Relaxed structures: BiSbSe2Te

Sheets with different numbers of (0001) layers were taken from layered BiSbSe2Te, stacked as in the bulk. Each sheet stands free in vacuum, and its atoms and in-plane lattice relaxed.

A sheet of BiSbSe2Te (R3m), 1 layer, relaxed in PBE+D3(BJ) (VASP):
5
Lattice="4.1418 0 0 -2.0709 3.5869 0 0 0 20.1921" pbc="T T F"
Se 2.071 1.196 6.468
Sb 0 2.391 7.954
Te 0 0 9.984
Bi 2.071 1.196 12.146
Se 0 2.391 13.723

A sheet of BiSbSe2Te (R3m), 2 layers, relaxed in PBE+D3(BJ) (VASP):
10
Lattice="4.1551 0 0 -2.0775 3.5984 0 0 0 29.7761" pbc="T T F"
Se 2.078 1.199 6.453
Sb 0 2.399 7.927
Te 0 0 9.957
Bi 2.078 1.199 12.104
Se 0 2.399 13.684
Se 0 0 16.09
Sb 2.078 1.199 17.58
Te 0 2.399 19.596
Bi 0 0 21.757
Se 2.078 1.199 23.322

A sheet of BiSbSe2Te (R3m), 3 layers, relaxed in PBE+D3(BJ) (VASP):
15
Lattice="4.159 0 0 -2.0795 3.6018 0 0 0 39.3601" pbc="T T F"
Se 2.08 1.201 6.432
Sb 0 2.401 7.903
Te 0 0 9.932
Bi 2.08 1.201 12.076
Se 0 2.401 13.656
Se 0 0 16.067
Sb 2.08 1.201 17.549
Te 0 2.401 19.568
Bi 0 0 21.718
Se 2.08 1.201 23.293
Se 0 2.401 25.702
Sb 0 0 27.19
Te 2.08 1.201 29.205
Bi 0 2.401 31.365
Se 0 0 32.928
